Relaxed structures: IrAl

In IrAl, one Ir atom in 16 was replaced by Ni or Au. All runs used one cell of 32 atoms, in which the atoms and the lattice relaxed.

IrAl (Pm-3m), relaxed in r2SCAN-L (VASP):
{"group": "Pm-3m", "cell": {"a": 3.005}, "sites": [["Al", "1b", 0.5, 0.5, 0.5], ["Ir", "1a", 0, 0, 0]]}

Ni substituting for Ir in IrAl (Pm-3m), 1 in 16, relaxed in r2SCAN (our DFT code):
{"group": "Fm-3m", "cell": {"a": 11.949}, "sites": [["Al", "32f", 0.1225, 0.1225, 0.1225], ["Al", "32f", 0.125, 0.125, 0.375], ["Ir", "4b", 0, 0, 0.5], ["Ir", "8c", 0.25, 0.25, 0.25], ["Ir", "24d", 0, 0.25, 0.25], ["Ir", "24e", 0, 0, 0.2501], ["Ni", "4a", 0, 0, 0]]}

Ni substituting for Ir in IrAl (Pm-3m), 1 in 16, relaxed in PBEsol (our DFT code):
{"group": "Fm-3m", "cell": {"a": 11.935}, "sites": [["Al", "32f", 0.1225, 0.1225, 0.1225], ["Al", "32f", 0.125, 0.125, 0.375], ["Ir", "4b", 0, 0, 0.5], ["Ir", "8c", 0.25, 0.25, 0.25], ["Ir", "24d", 0, 0.25, 0.25], ["Ir", "24e", 0, 0, 0.2502], ["Ni", "4a", 0, 0, 0]]}

Ni substituting for Ir in IrAl (Pm-3m), 1 in 16, relaxed in r2SCAN-L (VASP):
{"group": "Fm-3m", "cell": {"a": 11.993}, "sites": [["Al", "32f", 0.1225, 0.1225, 0.1225], ["Al", "32f", 0.125, 0.125, 0.375], ["Ir", "4b", 0, 0, 0.5], ["Ir", "8c", 0.25, 0.25, 0.25], ["Ir", "24d", 0, 0.25, 0.25], ["Ir", "24e", 0, 0, 0.2499], ["Ni", "4a", 0, 0, 0]]}

Ni substituting for Ir in IrAl (Pm-3m), 1 in 16, relaxed in HSE06 (our DFT code):
{"group": "Fm-3m", "cell": {"a": 11.917}, "sites": [["Al", "32f", 0.1221, 0.1221, 0.1221], ["Al", "32f", 0.125, 0.125, 0.375], ["Ir", "4b", 0, 0, 0.5], ["Ir", "8c", 0.25, 0.25, 0.25], ["Ir", "24d", 0, 0.25, 0.25], ["Ir", "24e", 0, 0, 0.2509], ["Ni", "4a", 0, 0, 0]]}

Au substituting for Ir in IrAl (Pm-3m), 1 in 16, relaxed in r2SCAN (our DFT code):
{"group": "Fm-3m", "cell": {"a": 12.021}, "sites": [["Al", "32f", 0.1241, 0.1241, 0.3759], ["Al", "32f", 0.1263, 0.1263, 0.1263], ["Au", "4a", 0, 0, 0], ["Ir", "4b", 0, 0, 0.5], ["Ir", "8c", 0.25, 0.25, 0.25], ["Ir", "24d", 0, 0.25, 0.25], ["Ir", "24e", 0, 0, 0.2514]]}

Au substituting for Ir in IrAl (Pm-3m), 1 in 16, relaxed in PBEsol (our DFT code):
{"group": "Fm-3m", "cell": {"a": 12.005}, "sites": [["Al", "32f", 0.1241, 0.1241, 0.3759], ["Al", "32f", 0.1263, 0.1263, 0.1263], ["Au", "4a", 0, 0, 0], ["Ir", "4b", 0, 0, 0.5], ["Ir", "8c", 0.25, 0.25, 0.25], ["Ir", "24d", 0, 0.25, 0.25], ["Ir", "24e", 0, 0, 0.2513]]}

Au substituting for Ir in IrAl (Pm-3m), 1 in 16, relaxed in r2SCAN-L (VASP):
{"group": "Fm-3m", "cell": {"a": 12.067}, "sites": [["Al", "32f", 0.124, 0.124, 0.376], ["Al", "32f", 0.1265, 0.1265, 0.1265], ["Au", "4a", 0, 0, 0], ["Ir", "4b", 0, 0, 0.5], ["Ir", "8c", 0.25, 0.25, 0.25], ["Ir", "24d", 0, 0.25, 0.25], ["Ir", "24e", 0, 0, 0.2511]]}

Au substituting for Ir in IrAl (Pm-3m), 1 in 16, relaxed in HSE06 (our DFT code):
{"group": "Fm-3m", "cell": {"a": 11.99}, "sites": [["Al", "32f", 0.124, 0.124, 0.376], ["Al", "32f", 0.1262, 0.1262, 0.1262], ["Au", "4a", 0, 0, 0], ["Ir", "4b", 0, 0, 0.5], ["Ir", "8c", 0.25, 0.25, 0.25], ["Ir", "24d", 0, 0.25, 0.25], ["Ir", "24e", 0, 0, 0.2519]]}
